Relaxed structures: Fe2GaO4

Biaxial strain was applied to Fe2GaO4 in the (001) plane. Positive strain is tensile. The atoms and the rest of the lattice relaxed, so that the only stress is the imposed one.

Fe2GaO4 (Imma), spin-polarized, relaxed in PBE:
{"group": "Imma", "cell": {"a": 5.833, "b": 6.031, "c": 8.52}, "sites": [["Fe", "4c", 0.25, 0.25, 0.25], ["Fe", "4e", 0, 0.25, 0.8666], ["Ga", "4b", 0, 0, 0.5], ["O", "8h", 0, 0.0071, 0.2634], ["O", "8i", 0.2325, 0.25, 0.4909]]}

Fe2GaO4 (Imma), -2.4% biaxial strain in the (001) plane, spin-polarized, relaxed in PBE:
{"group": "Imma", "cell": {"a": 5.693, "b": 5.885, "c": 8.767}, "sites": [["Fe", "4c", 0.25, 0.25, 0.25], ["Fe", "4e", 0, 0.25, 0.8662], ["Ga", "4b", 0, 0, 0.5], ["O", "8h", 0, 0.0034, 0.2672], ["O", "8i", 0.2367, 0.25, 0.4884]]}

Fe2GaO4 (Imma), -1.2% biaxial strain in the (001) plane, spin-polarized, relaxed in PBE:
{"group": "Imma", "cell": {"a": 5.763, "b": 5.958, "c": 8.645}, "sites": [["Fe", "4c", 0.25, 0.25, 0.25], ["Fe", "4e", 0, 0.25, 0.8666], ["Ga", "4b", 0, 0, 0.5], ["O", "8h", 0, 0.0052, 0.2653], ["O", "8i", 0.2345, 0.25, 0.4896]]}

Fe2GaO4 (Imma), +1.2% biaxial strain in the (001) plane, spin-polarized, relaxed in PBE:
{"group": "Imma", "cell": {"a": 5.903, "b": 6.102, "c": 8.401}, "sites": [["Fe", "4d", 0.25, 0.25, 0.75], ["Fe", "4e", 0, 0.25, 0.1331], ["Ga", "4b", 0, 0, 0.5], ["O", "8h", 0, 0.0086, 0.7385], ["O", "8i", 0.2307, 0.25, 0.5079]]}

Fe2GaO4 (Imma), +2.4% biaxial strain in the (001) plane, spin-polarized, relaxed in PBE:
{"group": "Imma", "cell": {"a": 5.973, "b": 6.175, "c": 8.278}, "sites": [["Fe", "4d", 0.25, 0.25, 0.75], ["Fe", "4e", 0, 0.25, 0.1332], ["Ga", "4b", 0, 0, 0.5], ["O", "8h", 0, 0.0104, 0.7404], ["O", "8i", 0.2288, 0.25, 0.5064]]}

Fe2GaO4 (Imma), +2.4% biaxial strain in the (001) plane, other dimensions held, spin-polarized, relaxed in PBE:
{"group": "Imma", "cell": {"a": 5.973, "b": 6.175, "c": 8.522}, "sites": [["Fe", "4d", 0.25, 0.25, 0.75], ["Fe", "4e", 0, 0.25, 0.1335], ["Ga", "4b", 0, 0, 0.5], ["O", "8h", 0, 0.0085, 0.7375], ["O", "8i", 0.2304, 0.25, 0.5082]]}
